Relaxed structures: Ni3AgCu2Bi2

A uniaxial stress strained Ni3AgCu2Bi2 along [010]. Positive strain is tensile. Indices refer to the conventional cell of the ordered crystal (Pmm2). The atoms and the rest of the lattice relaxed, so that the only stress is the imposed one.

Ni3AgCu2Bi2 (Pmm2), -0.8% uniaxial strain along [010], relaxed in PBE (VASP):
{"group": "Pmm2", "cell": {"a": 4.244, "b": 5.909, "c": 5.19}, "sites": [["Ag", "1c", 0.5, 0, 0.2494], ["Bi", "1a", 0, 0, 0.6818], ["Bi", "1d", 0.5, 0.5, 0.3638], ["Cu", "2h", 0.5, 0.2865, 0.8574], ["Ni", "1b", 0, 0.5, 0.7134], ["Ni", "2g", 0, 0.2771, 0.1384]]}

Ni3AgCu2Bi2 (Pmm2), -1.6% uniaxial strain along [010], relaxed in PBE (VASP):
{"group": "Pmm2", "cell": {"a": 4.247, "b": 5.861, "c": 5.226}, "sites": [["Ag", "1c", 0.5, 0, 0.2492], ["Bi", "1a", 0, 0, 0.6794], ["Bi", "1d", 0.5, 0.5, 0.365], ["Cu", "2h", 0.5, 0.2854, 0.858], ["Ni", "1b", 0, 0.5, 0.7158], ["Ni", "2g", 0, 0.276, 0.1373]]}

Ni3AgCu2Bi2 (Pmm2), -2.4% uniaxial strain along [010], relaxed in PBE (VASP):
{"group": "Pmm2", "cell": {"a": 4.249, "b": 5.813, "c": 5.262}, "sites": [["Ag", "1c", 0.5, 0, 0.249], ["Bi", "1a", 0, 0, 0.6768], ["Bi", "1d", 0.5, 0.5, 0.3662], ["Cu", "2h", 0.5, 0.2843, 0.8586], ["Ni", "1b", 0, 0.5, 0.7183], ["Ni", "2g", 0, 0.2748, 0.1362]]}

Ni3AgCu2Bi2 (Pmm2), -2.4% uniaxial strain along [010], other dimensions held, relaxed in PBE (VASP):
{"group": "Pmm2", "cell": {"a": 4.24, "b": 5.813, "c": 5.159}, "sites": [["Ag", "1c", 0.5, 0, 0.2533], ["Bi", "1a", 0, 0, 0.6786], ["Bi", "1d", 0.5, 0.5, 0.3635], ["Cu", "2h", 0.5, 0.2838, 0.8565], ["Ni", "1b", 0, 0.5, 0.7116], ["Ni", "2g", 0, 0.2747, 0.1399]]}
